Relaxed structures: CrNiSe2

In CrNiSe2 at 2.5 GPa, every Cr atom was replaced by Mn or Co. Each began in the structure of CrNiSe2, and the atoms and the lattice relaxed at 2.5 GPa within its symmetry.

MnNiSe2 (P-3m1), at 2.5 GPa, spin-polarized, relaxed in PBEsol:
{"group": "P-3m1", "cell": {"a": 3.597, "c": 5.479}, "sites": [["Mn", "1a", 0, 0, 0], ["Ni", "1b", 0, 0, 0.5], ["Se", "2d", "1/3", "2/3", 0.737]]}

CoNiSe2 (P-3m1), at 2.5 GPa, relaxed in PBEsol:
{"group": "P-3m1", "cell": {"a": 3.592, "c": 5.053}, "sites": [["Co", "1a", 0, 0, 0], ["Ni", "1b", 0, 0, 0.5], ["Se", "2d", "1/3", "2/3", 0.7619]]}
